Trigonal RbLiFBr from first principles

RbLiFBr was built from RbLiClBr (R3m; itself made from LiCl by substitution) by replacing Cl by F.

PBEsol: plane-wave DFT (ABINIT), gave the structure
SevenNet-l3i5+D3(BJ): machine-learned potential, relaxed for itself
r2SCAN+D4: meta-GGA DFT (our DFT code), relaxed for itself
RPBE: plane-wave DFT (our DFT code), relaxed for itself

Computing times, on virtual CPUs of a shared Intel Xeon (Granite Rapids) server
Method | k-points | One run
PBEsol (ABINIT) | 7×7×7 | not given
RPBE (our DFT code) | 7×7×7 | 14 s on 1 CPU
r2SCAN+D4 (our DFT code) | 7×7×7 | 14 s on 1 CPU
SevenNet-l3i5+D3(BJ) | n/a | under 1 s on 1 CPU
One run is the wall time to compute the 4-atom cell from scratch, at fixed geometry with those k-points, plus any analysis of its bands, orbitals and charges, which differs between methods.

A machine-learned potential finds that this structure, once disturbed, distorts and gains at least 175 meV per atom. The formation energy's elemental references include the Br2 molecule.

The crystal is trigonal, R3m (No. 160, hexagonal axes), with a = 3.928 Å, c = 19.755 Å. Its sites are Li 3a (0, 0, 0.9956); F 3a (0, 0, 0.2595); Br 3a (0, 0, 0.7252); Rb 3a (0, 0, 0.5198). Rb has 3 F at 2.69 Å; Li has 3 Br at 2.59 and 3 F at 2.65 Å.

Property | PBEsol | SevenNet-l3i5+D3(BJ) | r2SCAN+D4 | RPBE
Band gap (eV) | 4.11 | n/a | 4.86 | 4.71
Formation energy (eV/atom) | −2.086 | −2.199 | −2.304 | −1.988
Volume per atom (Å³) | 22.00 | 21.75 | 22.26 | 26.63
Harmonic-mean electron mass (m_e) | n/a | n/a | 0.469 | 0.474

In PBEsol the gap is direct; the valence edge is mainly Br p; the conduction edge is mainly Rb s and Li s.

At 0 K, SevenNet-l3i5+D3(BJ) finds it unstable, with imaginary vibration at the zone centre (down to 69i cm⁻¹).